Relaxed structures: Zn3S2Se

In Zn3S2Se, every Zn atom was replaced by Mg or Cd. Each began in the structure of Zn3S2Se, and the atoms and the lattice relaxed within its symmetry.

Zn3S2Se (P-4m2), relaxed in HSE06 (VASP):
{"group": "P-4m2", "cell": {"a": 3.887, "c": 16.475}, "sites": [["S", "2g", 0, 0.5, 0.2588], ["S", "2g", 0, 0.5, 0.5804], ["Se", "2g", 0, 0.5, 0.9109], ["Zn", "1a", 0, 0, 0], ["Zn", "1c", 0.5, 0.5, 0.5], ["Zn", "2e", 0, 0, 0.3393], ["Zn", "2f", 0.5, 0.5, 0.1783]]}

Zn3S2Se (P-4m2), relaxed in PBEsol (VASP):
{"group": "P-4m2", "cell": {"a": 3.857, "c": 16.34}, "sites": [["S", "2g", 0, 0.5, 0.2592], ["S", "2g", 0, 0.5, 0.5803], ["Se", "2g", 0, 0.5, 0.9107], ["Zn", "1a", 0, 0, 0], ["Zn", "1c", 0.5, 0.5, 0.5], ["Zn", "2e", 0, 0, 0.3395], ["Zn", "2f", 0.5, 0.5, 0.1789]]}

Mg3S2Se (P-4m2), relaxed in HSE06 (VASP):
{"group": "P-4m2", "cell": {"a": 4.073, "c": 17.207}, "sites": [["Mg", "1a", 0, 0, 0], ["Mg", "1c", 0.5, 0.5, 0.5], ["Mg", "2e", 0, 0, 0.3399], ["Mg", "2f", 0.5, 0.5, 0.1792], ["S", "2g", 0, 0.5, 0.2597], ["S", "2g", 0, 0.5, 0.5801], ["Se", "2g", 0, 0.5, 0.9103]]}

Mg3S2Se (P-4m2), relaxed in PBEsol (VASP):
{"group": "P-4m2", "cell": {"a": 4.069, "c": 17.164}, "sites": [["Mg", "1a", 0, 0, 0], ["Mg", "1c", 0.5, 0.5, 0.5], ["Mg", "2e", 0, 0, 0.3401], ["Mg", "2f", 0.5, 0.5, 0.1796], ["S", "2g", 0, 0.5, 0.26], ["S", "2g", 0, 0.5, 0.58], ["Se", "2g", 0, 0.5, 0.9101]]}

Mg3S2Se (P-4m2), relaxed in r2SCAN (VASP):
{"group": "P-4m2", "cell": {"a": 4.07, "c": 17.185}, "sites": [["Mg", "1a", 0, 0, 0], ["Mg", "1c", 0.5, 0.5, 0.5], ["Mg", "2e", 0, 0, 0.3399], ["Mg", "2f", 0.5, 0.5, 0.1791], ["S", "2g", 0, 0.5, 0.2597], ["S", "2g", 0, 0.5, 0.5801], ["Se", "2g", 0, 0.5, 0.9103]]}

Cd3S2Se (P-4m2), relaxed in HSE06 (VASP):
{"group": "P-4m2", "cell": {"a": 4.227, "c": 17.913}, "sites": [["Cd", "1a", 0, 0, 0], ["Cd", "1c", 0.5, 0.5, 0.5], ["Cd", "2e", 0, 0, 0.339], ["Cd", "2f", 0.5, 0.5, 0.1777], ["S", "2g", 0, 0.5, 0.2584], ["S", "2g", 0, 0.5, 0.5805], ["Se", "2g", 0, 0.5, 0.9112]]}

Cd3S2Se (P-4m2), relaxed in PBEsol (VASP):
{"group": "P-4m2", "cell": {"a": 4.189, "c": 17.718}, "sites": [["Cd", "1a", 0, 0, 0], ["Cd", "1c", 0.5, 0.5, 0.5], ["Cd", "2e", 0, 0, 0.3393], ["Cd", "2f", 0.5, 0.5, 0.1782], ["S", "2g", 0, 0.5, 0.2588], ["S", "2g", 0, 0.5, 0.5804], ["Se", "2g", 0, 0.5, 0.9109]]}
